Relaxed structures: CoNiGeSi

A uniaxial stress strained CoNiGeSi along [010]. Positive strain is tensile. Indices refer to the conventional cell of the ordered crystal (Pmn21). The atoms and the rest of the lattice relaxed, so that the only stress is the imposed one.

CoNiGeSi (Pmn21), relaxed in LDA (VASP):
{"group": "Pmn2_1", "cell": {"a": 3.2, "b": 5.209, "c": 5.744}, "sites": [["Co", "2a", 0, 0.2645, 0.6927], ["Ge", "2a", 0, 0.9368, 0.4233], ["Ni", "2a", 0, 0.7479, 0.8071], ["Si", "2a", 0, 0.4419, 0.0769]]}

CoNiGeSi (Pmn21), -1.2% uniaxial strain along [010], relaxed in LDA (VASP):
{"group": "Pmn2_1", "cell": {"a": 3.242, "b": 5.147, "c": 5.735}, "sites": [["Co", "2a", 0, 0.2645, 0.6935], ["Ge", "2a", 0, 0.9362, 0.4214], ["Ni", "2a", 0, 0.7489, 0.8064], ["Si", "2a", 0, 0.4419, 0.0787]]}

CoNiGeSi (Pmn21), -1.2% uniaxial strain along [010], relaxed in PBE (CP2K):
{"group": "Pmn2_1", "cell": {"a": 3.312, "b": 5.249, "c": 5.872}, "sites": [["Co", "2a", 0, 0.2658, 0.6943], ["Ge", "2a", 0, 0.9361, 0.4224], ["Ni", "2a", 0, 0.7458, 0.8053], ["Si", "2a", 0, 0.4415, 0.0779]]}

CoNiGeSi (Pmn21), +1.2% uniaxial strain along [010], relaxed in LDA (VASP):
{"group": "Pmn2_1", "cell": {"a": 3.16, "b": 5.272, "c": 5.751}, "sites": [["Co", "2a", 0, 0.2646, 0.6919], ["Ge", "2a", 0, 0.9374, 0.4253], ["Ni", "2a", 0, 0.7469, 0.8078], ["Si", "2a", 0, 0.4418, 0.075]]}

CoNiGeSi (Pmn21), +1.2% uniaxial strain along [010], relaxed in PBE (CP2K):
{"group": "Pmn2_1", "cell": {"a": 3.234, "b": 5.376, "c": 5.882}, "sites": [["Co", "2a", 0, 0.2662, 0.6925], ["Ge", "2a", 0, 0.9374, 0.4259], ["Ni", "2a", 0, 0.7433, 0.8069], ["Si", "2a", 0, 0.4411, 0.0748]]}

CoNiGeSi (Pmn21), +2.4% uniaxial strain along [010], relaxed in LDA (VASP):
{"group": "Pmn2_1", "cell": {"a": 3.125, "b": 5.334, "c": 5.753}, "sites": [["Co", "2a", 0, 0.2648, 0.6913], ["Ge", "2a", 0, 0.9382, 0.4269], ["Ni", "2a", 0, 0.746, 0.8084], ["Si", "2a", 0, 0.4417, 0.0734]]}

CoNiGeSi (Pmn21), +2.4% uniaxial strain along [010], relaxed in PBE (CP2K):
{"group": "Pmn2_1", "cell": {"a": 3.2, "b": 5.44, "c": 5.882}, "sites": [["Co", "2a", 0, 0.2665, 0.6918], ["Ge", "2a", 0, 0.9381, 0.4273], ["Ni", "2a", 0, 0.7423, 0.8076], ["Si", "2a", 0, 0.4409, 0.0734]]}

CoNiGeSi (Pmn21), +2.4% uniaxial strain along [010], other dimensions held, relaxed in LDA (VASP):
{"group": "Pmn2_1", "cell": {"a": 3.2, "b": 5.334, "c": 5.744}, "sites": [["Co", "2a", 0, 0.2646, 0.692], ["Ge", "2a", 0, 0.9384, 0.424], ["Ni", "2a", 0, 0.746, 0.8078], ["Si", "2a", 0, 0.4423, 0.0762]]}

CoNiGeSi (Pmn21), +2.4% uniaxial strain along [010], other dimensions held, relaxed in PBE (CP2K):
{"group": "Pmn2_1", "cell": {"a": 3.272, "b": 5.44, "c": 5.877}, "sites": [["Co", "2a", 0, 0.2664, 0.6926], ["Ge", "2a", 0, 0.9385, 0.4247], ["Ni", "2a", 0, 0.7422, 0.8069], ["Si", "2a", 0, 0.4415, 0.0758]]}
